Trigonal V2S3Se from first principles

This crystal was derived from Mo2S3Se (P3m1; itself made from MoS2 by substitution) by replacing Mo by V, then rearranging the S and Se atoms into a pattern of space group P-3m1.

How was it computed?
We optimised the atoms and lattice with plane-wave PBE+D3(BJ) in VASP, keeping the symmetry.

Computing times, on virtual CPUs of a shared server
Method | k-points | One run
PBE+D3(BJ) (VASP) | 11×11×1 | 2.8 min on 4 CPUs
One run is the wall time to compute the 12-atom cell from scratch, at fixed geometry with those k-points, plus any analysis of its bands, orbitals and charges, which differs between methods.

The density of states is a broadened average over interpolated bands, and can be 20% or more from the value at the Fermi level itself. The formation energy's elemental references include the S8 molecule. The spins were started parallel, and another order may lie lower. The k-mesh alone can make changes of about 3% in the density of states, so its trend here is hardly resolved.

What does the calculation predict?
Method | Formation energy (eV/atom) | Spin moment per atom (μB) | Volume per atom (Å³) | Density of states within 0.4 eV of E_F (states/eV per atom)
PBE+D3(BJ) | −0.913 | 0.27 | 17.09 | 0.50

It has no band gap in PBE+D3(BJ), and the states at the Fermi level are mainly V d. Local-orbital LDA in the program SIESTA disagrees on the density of states within 0.4 eV of E_F, giving 0.66 states/eV per atom.

Where are the atoms?
The crystal is trigonal (P-3m1). Its primitive cell in extended XYZ format, in Å:
12
Lattice="1.5874 -2.7495 0 -3.1749 0 0 0 0 -23.4953" pbc="T T T"
S 0 -1.833 -4.469
S 0 -1.833 -16.21
S -1.587 -0.917 -7.279
S -1.587 -0.917 -19.033
S 0 -1.833 -1.532
S -1.587 -0.917 -10.216
Se 0 -1.833 -13.116
Se -1.587 -0.917 -22.127
V 0 -1.833 -8.745
V 0 -1.833 -20.46
V -1.587 -0.917 -3.002
V -1.587 -0.917 -14.783